Relaxed structures: W2IrPt

In W2IrPt, every Pt atom was replaced by Cu or Ag. Each began in the structure of W2IrPt, and the atoms and the lattice relaxed within its symmetry.

W2IrPt (Pmm2), relaxed in revTPSS (VASP):
{"group": "Pmm2", "cell": {"a": 2.737, "b": 4.441, "c": 4.855}, "sites": [["Ir", "1c", 0.5, 0, 0.6706], ["Pt", "1d", 0.5, 0.5, 0.3301], ["W", "1a", 0, 0, 0.1678], ["W", "1b", 0, 0.5, 0.8316]]}

W2IrCu (Pmm2), relaxed in PBE (VASP):
{"group": "Pmm2", "cell": {"a": 2.75, "b": 4.422, "c": 4.828}, "sites": [["Cu", "1d", 0.5, 0.5, 0.3338], ["Ir", "1c", 0.5, 0, 0.6571], ["W", "1a", 0, 0, 0.1727], ["W", "1b", 0, 0.5, 0.8364]]}

W2IrAg (Pmm2), relaxed in revTPSS (VASP):
{"group": "Pmm2", "cell": {"a": 2.747, "b": 4.479, "c": 4.896}, "sites": [["Ag", "1d", 0.5, 0.5, 0.339], ["Ir", "1c", 0.5, 0, 0.6647], ["W", "1a", 0, 0, 0.1601], ["W", "1b", 0, 0.5, 0.8362]]}

W2IrCu (Pmm2), held on the lattice of W2IrPt, relaxed in PBE (VASP):
{"group": "Pmm2", "cell": {"a": 2.775, "b": 4.493, "c": 4.918}, "sites": [["Cu", "1d", 0.5, 0.5, 0.3341], ["Ir", "1c", 0.5, 0, 0.6566], ["W", "1a", 0, 0, 0.1719], ["W", "1b", 0, 0.5, 0.8374]]}
